Relaxed structures: LiNbTe2

In LiNbTe2, every Nb atom was replaced by V or Ta. Each began in the structure of LiNbTe2, and the atoms and the lattice relaxed within its symmetry.

LiNbTe2 (P63/mmc), relaxed in HSE06 (our DFT code):
{"group": "P6_3/mmc", "cell": {"a": 3.746, "c": 14.739}, "sites": [["Li", "2a", 0, 0, 0], ["Nb", "2b", 0, 0, 0.25], ["Te", "4f", "1/3", "2/3", 0.13]]}

LiNbTe2 (P63/mmc), relaxed in LAK (VASP):
{"group": "P6_3/mmc", "cell": {"a": 3.863, "c": 14.943}, "sites": [["Li", "2a", 0, 0, 0], ["Nb", "2b", 0, 0, 0.25], ["Te", "4f", "1/3", "2/3", 0.13]]}

LiNbTe2 (P63/mmc), relaxed in MS-B86bl (VASP):
{"group": "P6_3/mmc", "cell": {"a": 3.748, "c": 14.945}, "sites": [["Li", "2a", 0, 0, 0], ["Nb", "2b", 0, 0, 0.25], ["Te", "4f", "1/3", "2/3", 0.1313]]}

LiNbTe2 (P63/mmc), relaxed in SCAN0 (VASP):
{"group": "P6_3/mmc", "cell": {"a": 3.729, "c": 14.728}, "sites": [["Li", "2a", 0, 0, 0], ["Nb", "2b", 0, 0, 0.25], ["Te", "4f", "1/3", "2/3", 0.1304]]}

LiNbTe2 (P63/mmc), relaxed in LDA (SIESTA):
{"group": "P6_3/mmc", "cell": {"a": 3.73, "c": 14.529}, "sites": [["Li", "2a", 0, 0, 0], ["Nb", "2b", 0, 0, 0.25], ["Te", "4f", "1/3", "2/3", 0.1277]]}

LiVTe2 (P63/mmc), relaxed in HSE06 (our DFT code):
{"group": "P6_3/mmc", "cell": {"a": 3.65, "c": 14.604}, "sites": [["Li", "2a", 0, 0, 0], ["Te", "4f", "1/3", "2/3", 0.1362], ["V", "2b", 0, 0, 0.25]]}

LiVTe2 (P63/mmc), relaxed in LAK (VASP):
{"group": "P6_3/mmc", "cell": {"a": 3.764, "c": 14.738}, "sites": [["Li", "2a", 0, 0, 0], ["Te", "4f", "1/3", "2/3", 0.1358], ["V", "2b", 0, 0, 0.25]]}

LiVTe2 (P63/mmc), relaxed in MS-B86bl (VASP):
{"group": "P6_3/mmc", "cell": {"a": 3.663, "c": 14.809}, "sites": [["Li", "2a", 0, 0, 0], ["Te", "4f", "1/3", "2/3", 0.137], ["V", "2b", 0, 0, 0.25]]}

LiVTe2 (P63/mmc), relaxed in SCAN0 (VASP):
{"group": "P6_3/mmc", "cell": {"a": 3.638, "c": 14.563}, "sites": [["Li", "2a", 0, 0, 0], ["Te", "4f", "1/3", "2/3", 0.1368], ["V", "2b", 0, 0, 0.25]]}

LiTaTe2 (P63/mmc), relaxed in HSE06 (our DFT code):
{"group": "P6_3/mmc", "cell": {"a": 3.735, "c": 14.776}, "sites": [["Li", "2a", 0, 0, 0], ["Ta", "2b", 0, 0, 0.25], ["Te", "4f", "1/3", "2/3", 0.1301]]}

LiTaTe2 (P63/mmc), relaxed in LAK (VASP):
{"group": "P6_3/mmc", "cell": {"a": 3.826, "c": 14.967}, "sites": [["Li", "2a", 0, 0, 0], ["Ta", "2b", 0, 0, 0.25], ["Te", "4f", "1/3", "2/3", 0.1309]]}

LiTaTe2 (P63/mmc), relaxed in MS-B86bl (VASP):
{"group": "P6_3/mmc", "cell": {"a": 3.734, "c": 14.966}, "sites": [["Li", "2a", 0, 0, 0], ["Ta", "2b", 0, 0, 0.25], ["Te", "4f", "1/3", "2/3", 0.1318]]}

LiTaTe2 (P63/mmc), relaxed in SCAN0 (VASP):
{"group": "P6_3/mmc", "cell": {"a": 3.712, "c": 14.744}, "sites": [["Li", "2a", 0, 0, 0], ["Ta", "2b", 0, 0, 0.25], ["Te", "4f", "1/3", "2/3", 0.131]]}

LiTaTe2 (P63/mmc), relaxed in LDA (SIESTA):
{"group": "P6_3/mmc", "cell": {"a": 3.706, "c": 14.561}, "sites": [["Li", "2a", 0, 0, 0], ["Ta", "2b", 0, 0, 0.25], ["Te", "4f", "1/3", "2/3", 0.1281]]}

LiVTe2 (P63/mmc), held on the lattice of LiNbTe2, relaxed in HSE06 (our DFT code):
{"group": "P6_3/mmc", "cell": {"a": 3.746, "c": 14.739}, "sites": [["Li", "2a", 0, 0, 0], ["Te", "4f", "1/3", "2/3", 0.1379], ["V", "2b", 0, 0, 0.25]]}

LiVTe2 (P63/mmc), held on the lattice of LiNbTe2, relaxed in PBEsol (our DFT code):
{"group": "P6_3/mmc", "cell": {"a": 3.723, "c": 14.678}, "sites": [["Li", "2a", 0, 0, 0], ["Te", "4f", "1/3", "2/3", 0.137], ["V", "2b", 0, 0, 0.25]]}

LiVTe2 (P63/mmc), held on the lattice of LiNbTe2, relaxed in r2SCAN (our DFT code):
{"group": "P6_3/mmc", "cell": {"a": 3.793, "c": 14.747}, "sites": [["Li", "2a", 0, 0, 0], ["Te", "4f", "1/3", "2/3", 0.1371], ["V", "2b", 0, 0, 0.25]]}

LiVTe2 (P63/mmc), held on the lattice of LiNbTe2, relaxed in LAK (VASP):
{"group": "P6_3/mmc", "cell": {"a": 3.863, "c": 14.942}, "sites": [["Li", "2a", 0, 0, 0], ["Te", "4f", "1/3", "2/3", 0.1378], ["V", "2b", 0, 0, 0.25]]}

LiVTe2 (P63/mmc), held on the lattice of LiNbTe2, relaxed in MS-B86bl (VASP):
{"group": "P6_3/mmc", "cell": {"a": 3.749, "c": 14.946}, "sites": [["Li", "2a", 0, 0, 0], ["Te", "4f", "1/3", "2/3", 0.1386], ["V", "2b", 0, 0, 0.25]]}
